Relaxed structures: SnSi2Ge3

The amount of C in SnSi2Ge3 was varied, by putting it in place of one Ge atom (next to 4 Si) in cells of 54, 30 and 12 atoms. In each cell the atoms and the lattice relaxed.

C substituting for Ge (next to 4 Si) in SnSi2Ge3 (I-4m2), 3.7% C, relaxed in PBEsol (GPAW):
{"group": "I-4m2", "cell": {"a": 12.039, "c": 17.158}, "sites": [["C", "2a", 0, 0, 0], ["Ge", "4e", 0, 0, 0.3438], ["Ge", "8g", 0.1672, 0.1672, 0.5], ["Ge", "8i", 0, 0.3258, 0.9995], ["Ge", "8i", 0, 0.3331, 0.6562], ["Ge", "8i", 0, 0.3343, 0.3447], ["Ge", "16j", 0.1629, 0.1629, 0.153], ["Si", "4f", 0, 0.5, 0.5788], ["Si", "8i", 0, 0.1406, 0.9331], ["Si", "8i", 0, 0.1665, 0.5784], ["Si", "16j", 0.1658, 0.3326, 0.0786], ["Sn", "2c", 0, 0.5, 0.25], ["Sn", "8h", 0.1671, 0.3329, 0.75], ["Sn", "8i", 0, 0.1679, 0.2505]]}

C substituting for Ge (next to 4 Si) in SnSi2Ge3 (I-4m2), 6.67% C, relaxed in PBEsol (GPAW):
{"group": "I-4", "cell": {"a": 8.9, "c": 17.03}, "sites": [["C", "2b", 0, 0, 0.5], ["Ge", "4e", 0, 0, 0.1575], ["Ge", "8g", 0.0897, 0.2915, 0.6525], ["Ge", "8g", 0.0923, 0.2936, 0.3478], ["Ge", "8g", 0.116, 0.3013, 0], ["Si", "4f", 0, 0.5, 0.5774], ["Si", "8g", 0.0851, 0.8358, 0.4336], ["Si", "8g", 0.0918, 0.7949, 0.0798], ["Sn", "2c", 0, 0.5, 0.25], ["Sn", "8g", 0.1103, 0.7953, 0.7531]]}

C substituting for Ge (next to 4 Si) in SnSi2Ge3 (I-4m2), 16.7% C, relaxed in PBEsol (GPAW):
{"group": "C222", "cell": {"a": 5.504, "b": 16.57, "c": 5.532}, "sites": [["C", "2c", 0, 0.5, 0.5], ["Ge", "2a", 0, 0, 0], ["Ge", "4g", 0, 0.3563, 0], ["Ge", "4h", 0, 0.1543, 0.5], ["Si", "8l", 0.2165, 0.4329, 0.2911], ["Sn", "4k", 0.25, 0.25, 0.7771]]}
